Relaxed structures: Au3CuSn3

In Au3CuSn3, every Cu atom was replaced by Co, Ni, Pd or In. Each began in the structure of Au3CuSn3, and the atoms and the lattice relaxed within its symmetry.

Au3CuSn3 (R-3), relaxed in SG4 (VASP):
{"group": "R-3", "cell": {"a": 7.617, "c": 16.821}, "sites": [["Au", "18f", 0.0384, 0.246, 0.766], ["Cu", "6c", 0, 0, 0.1118], ["Sn", "18f", 0.0561, 0.2705, 0.5985]]}

Au3CoSn3 (R-3), spin-polarized, unstable to distortion according to a learned potential, relaxed in PBEsol (our DFT code):
{"group": "R-3", "cell": {"a": 7.624, "c": 16.418}, "sites": [["Au", "18f", 0.0277, 0.2283, 0.7701], ["Co", "6c", 0, 0, 0.0696], ["Sn", "18f", 0.0537, 0.4552, 0.2653]]}

Au3CoSn3 (R-3), spin-polarized, unstable to distortion according to a learned potential, relaxed in HSE06 (our DFT code):
{"group": "R-3", "cell": {"a": 7.769, "c": 16.741}, "sites": [["Au", "18f", 0.0359, 0.2457, 0.7678], ["Co", "6c", 0, 0, 0.0972], ["Sn", "18f", 0.0493, 0.267, 0.5991]]}

Au3NiSn3 (R-3), unstable to distortion according to a learned potential, relaxed in PBEsol (our DFT code):
{"group": "R-3", "cell": {"a": 7.603, "c": 16.514}, "sites": [["Au", "18f", 0.0315, 0.2311, 0.7679], ["Ni", "6c", 0, 0, 0.0928], ["Sn", "18f", 0.0515, 0.456, 0.265]]}

Au3NiSn3 (R-3), unstable to distortion according to a learned potential, relaxed in HSE06 (our DFT code):
{"group": "R-3", "cell": {"a": 7.621, "c": 16.794}, "sites": [["Au", "18f", 0.0296, 0.2326, 0.7683], ["Ni", "6c", 0, 0, 0.0888], ["Sn", "18f", 0.0503, 0.4529, 0.2659]]}

Au3PdSn3 (R-3), relaxed in PBEsol (our DFT code):
{"group": "R-3", "cell": {"a": 7.94, "c": 17.02}, "sites": [["Au", "18f", 0.008, 0.2949, 0.7632], ["Pd", "6c", 0, 0, 0.1438], ["Sn", "18f", 0.0151, 0.3794, 0.264]]}

Au3PdSn3 (R-3), relaxed in HSE06 (our DFT code):
{"group": "R-3", "cell": {"a": 8.023, "c": 17.137}, "sites": [["Au", "18f", 0.0026, 0.2985, 0.7628], ["Pd", "6c", 0, 0, 0.1448], ["Sn", "18f", 0.0082, 0.3699, 0.2638]]}

Au3InSn3 (R-3), relaxed in PBEsol (our DFT code):
{"group": "R-3", "cell": {"a": 8.115, "c": 17.883}, "sites": [["Au", "18f", 0.0077, 0.3757, 0.425], ["In", "6c", 0, 0, 0.1636], ["Sn", "18f", 0.0074, 0.2919, 0.6002]]}

Au3InSn3 (R-3), relaxed in HSE06 (our DFT code):
{"group": "R-3", "cell": {"a": 8.108, "c": 18.481}, "sites": [["Au", "18f", 0.0073, 0.3703, 0.4247], ["In", "6c", 0, 0, 0.1639], ["Sn", "18f", 0.0073, 0.2988, 0.6029]]}
